Relaxed structures: Ba2LiOsO6

One point defect at a time was put into Ba2LiOsO6: O vacancy; H interstitial. The perfect cell has 30 atoms. Its lattice was held, and the atoms relaxed.

A neutral O vacancy in Ba2LiOsO6 (Fm-3m), 30-atom cell, relaxed in LDA (VASP):
{"group": "Fmm2", "cell": {"a": 7.979, "b": 23.937, "c": 7.979}, "sites": [["Ba", "8b", 0.25, 0.25, 0.4168], ["Ba", "16e", 0.2453, 0.0875, 0.9167], ["Li", "4a", 0, 0, 0.1553], ["Li", "8c", 0, 0.1735, 0.6622], ["O", "4a", 0, 0, 0.9188], ["O", "8c", 0, 0.0722, 0.6203], ["O", "8c", 0, 0.0862, 0.1761], ["O", "8c", 0, 0.164, 0.9284], ["O", "8c", 0, 0.1674, 0.4071], ["O", "8c", 0, 0.2454, 0.1648], ["O", "8d", 0.2437, 0, 0.6879], ["O", "16e", 0.2392, 0.1663, 0.1681], ["Os", "4a", 0, 0, 0.6911], ["Os", "8c", 0, 0.1664, 0.1691]]}

A neutral H interstitial in Ba2LiOsO6 (Fm-3m), 30-atom cell, relaxed in LDA (VASP):
31
Lattice="-3.9896 -3.9896 0 -3.9896 3.9896 0 0 3.9896 -11.9687" pbc="T T T"
O -6.207 3.968 -11.956
O -4.217 -0.021 -10.053
Ba -2.107 1.869 -10.078
Ba -6.097 2.079 -10.078
O -3.966 3.968 -9.925
H -1.385 3.968 -8.898
O -3.935 2.091 -8.014
O -5.885 3.968 -8.012
Os -4.011 3.968 -8.038
O -1.955 3.968 -8.047
O -3.935 5.846 -8.014
Li -3.805 -0.021 -7.816
O -3.903 3.968 -6.145
Ba -5.952 1.965 -5.987
Ba -1.962 1.982 -5.987
O -3.966 -0.021 -5.901
O -3.989 -1.916 -4.015
O -5.881 -0.021 -4.023
Os -3.983 -0.021 -4.001
O -2.092 -0.021 -3.999
O -3.989 1.873 -4.015
Li -4.001 3.968 -4.014
O -4.021 -0.021 -2.113
Ba -6.037 1.946 -2.034
Ba -2.048 2.001 -2.034
O -4.059 3.968 -1.927
Li -4.023 -0.021 -0.055
O -2.013 -0.021 -0.07
O -4.096 -2.119 -0.022
Os -0.139 -0.021 -0.044
O -4.096 2.077 -0.022
